Al6P5As (P3m1)

The starting structure is that of AlP (F-43m), with 1/6 of the P replaced by As in one ordered arrangement.

Quantum ESPRESSO relaxed the cell in PBEsol, with PseudoDojo 0.4.1 norm-conserving PBEsol pseudopotentials, cutoffs of 90 Ry for the orbitals and 360 Ry for the density, and Gaussian smearing of 0.02 eV. That geometry also served for G0W0@PBE (VASP). A copy was also relaxed with the machine-learned potential PET-OMAD-S.

Computing times, on virtual CPUs of a shared server
Method | k-points | One run
PBEsol (Quantum ESPRESSO) | 7×7×1 | not given
rSCAN (GPAW) | 7×7×1 | 64 s on 2 CPUs
HSE06@PBE (GPAW) | 4×4×1 | 43 s on 2 CPUs
G0W0@PBE (VASP) | 3×3×1 | not given
PET-OMAD-S | n/a | under 1 s on 1 CPU
One run is the wall time to compute the 12-atom cell from scratch, at fixed geometry with those k-points, plus any analysis of its bands, orbitals and charges, which differs between methods.

The G0W0@PBE k-mesh misses a band edge, which was reached by a step of 0.61 eV along the PBEsol bands. The formation energy's elemental references include orthorhombic P. A review of the runs doubts the harmonic-mean electron mass, as the result may have an error that comes from the set-up or the analysis.

The crystal is trigonal (P3m1). Its primitive cell in fractional coordinates:
a, b, c = 3.891, 3.891, 19.056 Å; α, β, γ = 90°, 90°, 120°
Al 0 0 0.0008
Al 0.3333 0.6667 0.8357
Al 0.6667 0.3333 0.6708
Al 0 0 0.4959
Al 0.3333 0.6667 0.3309
Al 0.6667 0.3333 0.1659
P 0.3333 0.6667 0.96
P 0.6667 0.3333 0.795
P 0.3333 0.6667 0.4553
P 0.6667 0.3333 0.2902
P 0 0 0.1251
As 0 0 0.6245

Property | Method and value
Band gap (eV) | PBEsol gives 1.16, G0W0@PBE gives 2.01
Formation energy (eV/atom) | PBEsol gives −0.549, PET-OMAD-S gives −0.542
Volume per atom (Å³) | PBEsol gives 20.82, PET-OMAD-S gives 20.85
Bulk modulus (GPa) | PET-OMAD-S gives 80
Harmonic-mean electron mass (m_e) | PBEsol gives 0.317

In PBEsol the gap is indirect; the valence edge is mainly As p; the conduction edge is mainly Al p and P s.

At 0 K, PBEsol in the program GPAW finds no imaginary vibration at the zone centre.